Crystal record: LuCu4 (I4/m)

This crystal was derived from LuAg4 (I4/m) by replacing Ag by Cu.

Method
We optimised the atoms and lattice with plane-wave r2SCAN in our DFT code, keeping the symmetry. For comparison we relaxed it with the hybrid HSE03 (our DFT code), PBEsol (our DFT code) and BEEF-vdW (VASP).

Computing times, on virtual CPUs of a shared AMD EPYC server
Method | k-points | One run
r2SCAN (our DFT code) | 11×11×11 | 68 s on 1 CPU
PBEsol (our DFT code) | 11×11×11 | 58 s on 1 CPU
BEEF-vdW (VASP) | 11×11×11 | not given
r2SCAN+rVV10 (our DFT code) | 11×11×11 | 48 s on 1 CPU
HSE03 (our DFT code) | 9×9×9 | 55 s on 8 CPUs
One run is the wall time to compute the 5-atom cell from scratch, at fixed geometry with those k-points, plus any analysis of its bands, orbitals and charges, which differs between methods.

A machine-learned potential finds that this structure, once disturbed, distorts and gains at least 23 meV per atom. HSE03 tends to make a metal's bands too wide and its moments too large, so a GGA is often nearer to measurement. HSE03 is the screened hybrid HSE with about the range that was first printed for it, which is shorter than HSE06's. BEEF-vdW is a GGA with nonlocal correlation for dispersion forces, fitted with surface chemistry in mind. The density of states is a broadened average over interpolated bands, and can be 20% or more from the value at the Fermi level itself.

Structure
The crystal is tetragonal (I4/m). Its primitive cell in JSON:
{"lattice_angstrom": [[-2.9721, 2.9721, 2.0089], [2.9721, -2.9721, 2.0089], [2.9721, 2.9721, -2.0089]], "species": ["Cu", "Cu", "Cu", "Cu", "Lu"], "fractional": [[0.1911, 0.4293, 0.6204], [0.8089, 0.5707, 0.3796], [0.5707, 0.1911, 0.7618], [0.4293, 0.8089, 0.2382], [0.0, 0.0, 0.0]]}

Properties
Property | r2SCAN | HSE03 | PBEsol | BEEF-vdW
Formation energy (eV/atom) | −0.133 | n/a | −0.128 | −0.138
Volume per atom (Å³) | 14.20 | 14.92 | 13.95 | 15.21
Bulk modulus (GPa) | 112 | n/a | 117 | n/a
Density of states at E_F (states/eV per atom) | 0.31 | 0.29 | 0.32 | 0.36
Shear modulus (GPa) | 31 | n/a | 33 | n/a
Debye temperature from elasticity (K) | 243 | n/a | 249 | n/a

It has no band gap in r2SCAN. It has none in HSE03 either. The machine-learned potential PET-OMAD-S has no result, as it relaxes the crystal to another structure.

Stability
At 0 K, PBEsol finds no imaginary vibration at the zone centre.